Monoclinic PtZrVTe6 from first principles

PtZrVTe6 was modelled from HfZrVTe6 (Cm; itself made from ZrTe2 by substitution) by replacing Hf by Pt. Relaxed with r2SCAN+rVV10 (VASP) in place of r2SCAN+rVV10 (our DFT code), this cell has proportions that differ by 3%, so its geometry is uncertain.

Our DFT code relaxed the cell in r2SCAN+rVV10, with our DFT code's soft PAW datasets, plane waves to 500 eV, Gaussian smearing of 0.1 eV. That geometry also served for the hybrid HSE06 (our DFT code).

Computing times, on virtual CPUs of a shared AMD EPYC server
Method | k-points | One run
r2SCAN+rVV10 (our DFT code) | 8×8×3 | 3.8 min on 2 CPUs
r2SCAN+rVV10 (VASP) | 8×8×3 | not given
HSE06 (our DFT code) | 8×8×3 | 2.1 min on 16 CPUs
PBEsol+DMFT (w2dynamics) | 10×10×4 | not given
One run is the wall time to compute the 9-atom cell from scratch, at fixed geometry with those k-points, plus any analysis of its bands, orbitals and charges, which differs between methods. DMFT's k-points and times are for primitive cells, which can have fewer atoms, and one run covers its bands and all the iterations of its loop.

r2SCAN+rVV10 tends to overstate a metal's moments. HSE06 tends to make a metal's bands too wide and its moments too large, so a GGA is often nearer to measurement. The density of states is a broadened average over interpolated bands, and can be 20% or more from the value at the Fermi level itself. Bulk PtZrVTe6 was computed with parallel spins. At its relaxed geometry under rVV10, the lower of two antiparallel starts ends within 15 meV per magnetic atom, so the true order is left open. That test may not hold for r2SCAN+rVV10, which finds much larger moments.

Formation energy (eV/atom): r2SCAN+rVV10 gives −0.591
Spin moment per atom (μB): r2SCAN+rVV10 gives 0.18, HSE06 gives 0.17
Volume per atom (Å³): r2SCAN+rVV10 gives 28.29
Density of states at E_F (states/eV per atom): r2SCAN+rVV10 gives 0.42, HSE06 gives 0.21

It has no band gap in r2SCAN+rVV10, and the states at the Fermi level are mainly Te p and V d. It has none in HSE06 either. In VASP, r2SCAN+rVV10 gives a density of states at E_F of 0.31 states/eV per atom. rVV10 in our DFT code disagrees on the formation energy, giving −0.425 eV/atom. Dynamical mean-field theory (PBEsol+DMFT in w2dynamics; U = 4.9 eV and J = 0.64 eV on V d; a static U of 2 eV on Te p) describes the paramagnet at 600 K. Such results depend on U and J, and some true Mott insulators stay metals. The paramagnet is a metal whose quasiparticles are damped, so its mass enhancement is rough. It has a mass enhancement of 2.8 and unscreened d moments of up to 1.8 μB.

The crystal is monoclinic (Cm). Its primitive cell in JSON:
{"lattice_angstrom": [[0.0, -3.9195, 0.0], [-7.2559, 1.9597, 0.1974], [3.1459, 0.0, -9.0379]], "species": ["V", "Zr", "Te", "Te", "Te", "Te", "Te", "Te", "Pt"], "fractional": [[0.3471, 0.6941, 0.6825], [0.006, 0.012, 0.0074], [0.7031, 0.4063, 0.6209], [0.9771, 0.9542, 0.687], [0.0204, 0.0407, 0.3093], [0.2889, 0.5779, 0.3768], [0.3508, 0.7017, 0.9642], [0.6531, 0.3062, 0.0312], [0.6535, 0.3069, 0.3208]]}